Computed properties of Ba2SbNbO6 (Amm2)

Ba2SbNbO6 was derived from Ba2BiNbO6 (Amm2; itself made from BaTiO3 by substitution) by replacing Bi by Sb.

VASP relaxed the cell in PBE, with PBE PAW potentials (O, Nb_sv, Sb, Ba_sv), a 520 eV cutoff, Gaussian smearing of 0.1 eV. That geometry also served for the hybrid HSE06@PBE (GPAW). A copy was also relaxed with the machine-learned potential MACE-MPA-0.

Computing times, on virtual CPUs of a shared server
Method | k-points | One run
PBE (VASP) | 4×7×7 | not given
HSE06@PBE (GPAW) | 2×4×4 | 4.3 min on 4 CPUs
MACE-MPA-0 | n/a | under 1 s on 1 CPU
One run is the wall time to compute the 10-atom cell from scratch, at fixed geometry with those k-points, plus any analysis of its bands, orbitals and charges, which differs between methods.

A machine-learned potential finds that this structure, once disturbed, distorts and gains at least 24 meV per atom.

The crystal is orthorhombic (Amm2). Its primitive cell in extended XYZ format, in Å:
10
Lattice="8.2795 0 0 0 3.1877 3.1989 0 -3.1877 3.1989" pbc="T T T"
O 0 -1.449 1.749
O 0 1.449 1.749
O 5.953 0 2.847
O 4.14 1.447 4.628
O 4.14 -1.447 4.628
O 2.326 0 2.847
Nb 4.14 0 3.452
Ba 6.327 0 0.14
Ba 1.952 0 0.14
Sb 0 0 3.155

Nb has 4 O at 1.86 to 1.91 Å; Sb has 6 O at 2.02 to 2.50 Å.

At 0 K, MACE-MPA-0 finds it unstable, with imaginary vibration at the zone centre (down to 74i cm⁻¹).

Property | PBE | HSE06@PBE | MACE-MPA-0
Band gap (eV) | 0.60 | 1.65 | n/a
Formation energy (eV/atom) | −2.434 | n/a | −2.549
Volume per atom (Å³) | 16.89 | n/a | 16.03
Harmonic-mean hole mass (m_e) | 0.46 | n/a | n/a

In PBE the gap is indirect; the valence edge is mainly O p and Sb p; the conduction edge is mainly Nb d and O p.